Relaxed structures: RbAu4In6

One point defect at a time was put into RbAu4In6: In vacancy (11-fold site); Au-on-In antisite (11-fold site); Au-on-In antisite (4-fold site). The perfect cell has 33 atoms. Its lattice was held, and the atoms relaxed.

RbAu4In6 (P-6m2), relaxed in r2SCAN (VASP):
{"group": "P-6m2", "cell": {"a": 8.229, "c": 4.436}, "sites": [["Au", "1c", "1/3", "2/3", 0], ["Au", "3k", 0.4075, 0.2037, 0.5], ["In", "3j", 0.5346, 0.0693, 0], ["In", "3k", 0.1979, 0.3958, 0.5], ["Rb", "1a", 0, 0, 0]]}

RbAu4In6 (P-6m2), relaxed in PBEsol (Quantum ESPRESSO):
{"group": "P-6m2", "cell": {"a": 8.123, "c": 4.414}, "sites": [["Au", "1c", "1/3", "2/3", 0], ["Au", "3k", 0.4125, 0.2062, 0.5], ["In", "3j", 0.5342, 0.0685, 0], ["In", "3k", 0.1969, 0.3939, 0.5], ["Rb", "1a", 0, 0, 0]]}

A neutral In vacancy (11-fold site) in RbAu4In6 (P-6m2), 33-atom cell, relaxed in r2SCAN (VASP):
32
Lattice="8.2295 0 4.4365 -4.1147 7.1269 4.4365 -4.1147 -7.1269 4.4365" pbc="T T T"
Rb 0.023 0.023 4.428
In -2.402 3.284 4.356
Rb -4.123 7.095 4.445
In 1.456 -3.737 4.462
In 4.184 0.438 4.517
In 2.455 3.312 4.489
In -3.969 -4.302 6.534
Au 1.56 -5.626 6.647
In -2.417 -1.44 6.579
In 2.426 -1.43 6.639
Au -5.727 1.471 6.561
Au -4.09 4.156 6.568
In 1.65 5.766 6.644
Au -1.53 -5.663 6.741
In 4.154 -4.314 6.73
Au -0.023 -2.902 6.748
In -5.778 -1.386 6.671
Au 2.469 1.426 6.655
Au 5.823 1.389 6.655
Au -2.577 1.462 6.662
In -0.054 2.815 6.665
Au 4.114 4.276 6.655
In -1.675 5.718 6.655
In 5.855 -1.539 6.775
In 4.155 0.493 8.816
In -4.266 0.607 8.847
In 2.473 3.345 8.821
In 1.651 -3.845 8.93
Au 4.089 -2.361 8.873
Au -4.095 -2.329 8.862
Rb -0.033 0.019 8.873
Au -0.031 4.711 8.884

A neutral In vacancy (11-fold site) in RbAu4In6 (P-6m2), 33-atom cell, relaxed in PBEsol (Quantum ESPRESSO):
32
Lattice="8.1226 0 4.4137 -4.0613 7.0344 4.4137 -4.0613 -7.0344 4.4137" pbc="T T T"
In -2.374 3.248 4.348
In 1.448 -3.688 4.437
Au -4.056 -2.348 4.414
Rb 0.022 0.028 4.407
In 4.123 0.432 4.48
In 2.416 3.272 4.463
In -3.933 -4.259 6.509
In -2.371 -1.414 6.548
Au -5.617 1.48 6.542
Au 1.519 -5.545 6.613
In -5.713 -1.358 6.625
In 2.38 -1.408 6.616
Au 2.483 1.428 6.622
Au 5.702 1.398 6.621
Au -2.561 1.457 6.628
In -0.047 2.768 6.631
Au -4.049 4.072 6.551
Au 4.066 4.17 6.619
In -1.673 5.655 6.621
In 1.641 5.691 6.611
Au -1.489 -5.564 6.69
In 4.1 -4.274 6.694
Au -0.029 -2.91 6.699
In 5.784 -1.499 6.733
Au -4.046 -2.293 8.814
Rb -0.03 0.017 8.827
In 4.098 0.475 8.782
In -4.205 0.59 8.804
In 2.435 3.306 8.779
Au -0.037 4.65 8.841
Rb 4.048 7.001 8.834
In 1.638 -3.787 8.873

A neutral Au-on-In antisite (11-fold site) in RbAu4In6 (P-6m2), 33-atom cell, relaxed in r2SCAN (VASP):
33
Lattice="8.2295 0 4.4365 -4.1147 7.1269 4.4365 -4.1147 -7.1269 4.4365" pbc="T T T"
Au -1.603 -3.826 4.436
In 1.503 -3.791 4.448
Rb 0.021 0.001 4.426
In -2.446 3.308 4.396
Rb -4.105 7.108 4.447
Au 4.068 -2.405 4.461
In 4.142 0.465 4.477
In 2.452 3.327 4.466
In -4.022 -4.303 6.572
In -2.408 -1.453 6.579
Au -2.518 1.429 6.643
Au 2.489 1.446 6.646
Au -5.703 1.463 6.602
In -0.03 2.822 6.649
Au -4.092 4.187 6.601
Au -1.557 -5.676 6.708
Au 1.618 -5.661 6.666
In 4.169 -4.315 6.73
Au -0.004 -2.92 6.707
In 5.831 -1.493 6.737
In -5.794 -1.388 6.654
In 2.42 -1.415 6.655
Au 5.785 1.411 6.655
Au 4.106 4.248 6.663
In -1.673 5.717 6.655
In 1.656 5.742 6.66
Au -4.112 -2.32 8.849
In 4.116 0.504 8.84
In 2.46 3.34 8.843
In 1.621 -3.817 8.906
Au 4.071 -2.351 8.873
Rb -0.033 0.019 8.873
In -4.195 0.594 8.861

A neutral Au-on-In antisite (11-fold site) in RbAu4In6 (P-6m2), 33-atom cell, relaxed in PBEsol (Quantum ESPRESSO):
33
Lattice="8.1226 0 4.4137 -4.0613 7.0344 4.4137 -4.0613 -7.0344 4.4137" pbc="T T T"
Au -1.591 -3.771 4.414
In 1.494 -3.741 4.424
Au 4.014 -2.376 4.44
Rb 0.022 0.004 4.402
In 4.085 0.453 4.447
In -2.412 3.27 4.38
In 2.416 3.285 4.44
Rb -4.053 7.013 4.425
In -3.977 -4.261 6.541
In -2.366 -1.425 6.544
Au 1.57 -5.574 6.634
In -5.73 -1.363 6.616
In 2.376 -1.39 6.625
Au -2.51 1.427 6.607
Au 2.496 1.447 6.613
Au 5.671 1.415 6.621
Au -5.6 1.466 6.578
In -0.024 2.773 6.614
Au -4.046 4.097 6.577
Au 4.056 4.15 6.628
In -1.664 5.65 6.621
In 1.648 5.669 6.627
Au -1.509 -5.579 6.664
In 4.112 -4.272 6.697
Au -0.008 -2.918 6.663
In 5.763 -1.46 6.701
Au -4.058 -2.288 8.801
Au 4.031 -2.327 8.827
Rb -0.033 0.019 8.827
In 4.059 0.492 8.801
In -4.136 0.576 8.817
In 2.424 3.299 8.801
In 1.603 -3.761 8.854

A neutral Au-on-In antisite (4-fold site) in RbAu4In6 (P-6m2), 33-atom cell, relaxed in r2SCAN (VASP):
33
Lattice="8.2295 0 4.4365 -4.1147 7.1269 4.4365 -4.1147 -7.1269 4.4365" pbc="T T T"
In -1.604 -3.819 4.433
Au 4.103 -2.369 4.436
Rb -0.021 0.012 4.436
In 4.141 0.519 4.436
In 2.506 3.298 4.439
In -2.467 3.412 4.377
Au 0.064 4.715 4.531
In 4.086 -4.329 6.626
In -4.165 -4.244 6.647
In 2.423 -1.414 6.637
In 5.819 -1.392 6.621
Au -5.748 1.459 6.641
Au -2.522 1.471 6.622
Au -4.097 4.225 6.637
Au -1.606 -5.667 6.651
Au 1.577 -5.662 6.655
Au -0.01 -2.903 6.659
Au -5.68 -1.472 6.655
In -2.522 -1.398 6.662
Au 2.522 1.435 6.673
Au 5.694 1.449 6.687
In 0.001 2.783 6.688
Au 4.092 4.248 6.668
In -1.678 5.735 6.672
In 1.678 5.753 6.683
Au 4.178 -2.413 8.779
Rb -8.155 -0.004 8.824
In -4.203 0.435 8.806
In 1.637 -3.705 8.94
Rb 0.04 -0.063 8.922
In 4.041 0.43 8.932
In -2.494 3.282 8.873
In 2.483 3.318 8.873

A neutral Au-on-In antisite (4-fold site) in RbAu4In6 (P-6m2), 33-atom cell, relaxed in PBEsol (Quantum ESPRESSO):
33
Lattice="8.1226 0 4.4137 -4.0613 7.0344 4.4137 -4.0613 -7.0344 4.4137" pbc="T T T"
In -1.593 -3.768 4.408
Au 4.051 -2.339 4.414
Rb -0.021 0.012 4.414
In 4.082 0.504 4.412
In 2.467 3.263 4.42
In -2.435 3.369 4.357
Au 0.054 4.659 4.499
Au -1.559 -5.575 6.617
Au 1.523 -5.569 6.621
In 4.036 -4.285 6.597
In -4.108 -4.21 6.612
Au -0.013 -2.896 6.624
Au -5.591 -1.462 6.621
In -2.469 -1.372 6.629
In 2.38 -1.386 6.602
In 5.752 -1.371 6.591
Au -5.648 1.439 6.611
Au 2.522 1.441 6.636
Au -2.519 1.472 6.591
Au -4.048 4.129 6.605
Au 4.053 4.172 6.63
In -1.671 5.666 6.639
In 1.668 5.682 6.644
Au 5.589 1.445 6.65
In 0.002 2.739 6.65
Au 4.114 -2.376 8.743
Rb -8.051 -0.01 8.777
In -4.145 0.43 8.768
In -2.457 3.247 8.829
In 2.448 3.276 8.827
In 1.616 -3.66 8.887
Rb 0.044 -0.057 8.878
In 3.987 0.424 8.884
